Relaxed structures: HfTiSi2

In HfTiSi2, every Si atom was replaced by C or Ge. Each began in the structure of HfTiSi2, and the atoms and the lattice relaxed within its symmetry.

HfTiSi2 (P21/m), relaxed in PBEsol (VASP):
{"group": "P2_1/m", "cell": {"a": 5.1, "b": 3.685, "c": 6.674, "beta": 91.03}, "sites": [["Hf", "2e", 0.1295, 0.75, 0.177], ["Si", "2e", 0.1502, 0.25, 0.4639], ["Si", "2e", 0.362, 0.25, 0.9502], ["Ti", "2e", 0.3734, 0.75, 0.6766]]}

HfTiGe2 (P21/m), held on the lattice of HfTiSi2, relaxed in PBEsol (VASP):
{"group": "P2_1/m", "cell": {"a": 5.1, "b": 3.685, "c": 6.674, "beta": 91.03}, "sites": [["Ge", "2e", 0.166, 0.25, 0.4608], ["Ge", "2e", 0.3498, 0.25, 0.9442], ["Hf", "2e", 0.1339, 0.75, 0.1783], ["Ti", "2e", 0.3689, 0.75, 0.678]]}
